Relaxed structures: RuCoPdSi6

In RuCoPdSi6, every Pd atom was replaced by Ti, Ir or Pt. Each began in the structure of RuCoPdSi6, and the atoms and the lattice relaxed within its symmetry.

RuCoTiSi6 (I4mm), unstable to distortion according to a learned potential, relaxed in PBE (VASP):
{"group": "I4mm", "cell": {"a": 3.575, "c": 20.718}, "sites": [["Co", "2a", 0, 0, 0.0054], ["Ru", "2a", 0, 0, 0.6567], ["Si", "4b", 0, 0.5, 0.0744], ["Si", "4b", 0, 0.5, 0.2444], ["Si", "4b", 0, 0.5, 0.4316], ["Ti", "2a", 0, 0, 0.337]]}
